Computed properties of VPb (P213)

VPb was derived from VGe (P213) by replacing Ge by Pb.

How was it computed?
We optimised the atoms and lattice with plane-wave r2SCAN in our DFT code, keeping the symmetry. For comparison we relaxed it with the hybrid HSE06 (our DFT code), PBEsol (our DFT code) and the machine-learned potential PET-OMat-S.

Computing times, on virtual CPUs of a shared AMD EPYC server
Method | k-points | One run
r2SCAN (our DFT code) | 8×8×8 | 67 s on 1 CPU
PBEsol (our DFT code) | 8×8×8 | 46 s on 1 CPU
r2SCAN+SOC (our DFT code) | 8×8×8 | 80 s on 2 CPUs
HSE06 (our DFT code) | 7×7×7 | 81 s on 8 CPUs
PET-OMat-S | n/a | under 1 s on 1 CPU
PBEsol+DMFT (w2dynamics) | 8×8×8 | not given
One run is the wall time to compute the 8-atom cell from scratch, at fixed geometry with those k-points, plus any analysis of its bands, orbitals and charges, which differs between methods. DMFT's k-points and times are for primitive cells, which can have fewer atoms, and one run covers its bands and all the iterations of its loop.

A machine-learned potential finds that this structure, once disturbed, distorts and gains at least 65 meV per atom. HSE06 tends to make a metal's bands too wide and its moments too large, so a GGA is often nearer to measurement. The density of states is a broadened average over interpolated bands, and can be 20% or more from the value at the Fermi level itself.

Where are the atoms?
data_VPb
_symmetry_space_group_name_H-M 'P213'
_symmetry_Int_Tables_number 198
_cell_length_a 5.356
_cell_length_b 5.356
_cell_length_c 5.356
_cell_angle_alpha 90
_cell_angle_beta 90
_cell_angle_gamma 90
loop_
_atom_site_label
_atom_site_fract_x
_atom_site_fract_y
_atom_site_fract_z
V1 0.1125 0.1125 0.1125
Pb1 0.4057 0.4057 0.4057

What is known of its stability?
At 0 K, r2SCAN finds it unstable against strain. In r2SCAN it is unstable against its elements.

What does the calculation predict?
Property | r2SCAN | HSE06 | PBEsol | PET-OMat-S
Formation energy (eV/atom) | 0.498 | 0.544 | 0.487 | 0.575
Volume per atom (Å³) | 19.20 | 18.84 | 18.78 | 20.19
Density of states at E_F (states/eV per atom) | 0.74 | 0.47 | 0.81 | n/a
Highest phonon at Γ (cm⁻¹) | n/a | 263 | 251 | 196

It has no band gap in r2SCAN, and the states at the Fermi level are mainly V d. It has none in HSE06 either. In GPAW, PBEsol gives a formation energy of 0.444 eV/atom (while in our DFT code it gives 0.487 eV/atom). Dynamical mean-field theory (PBEsol+DMFT in w2dynamics; U = 4.9 eV and J = 0.64 eV on V d) describes the paramagnet at 600 K. Such results depend on U and J. The paramagnet is a metal whose quasiparticles are damped, so its mass enhancement is rough. It has a mass enhancement of 2.4 and unscreened d moments of up to 1.3 μB.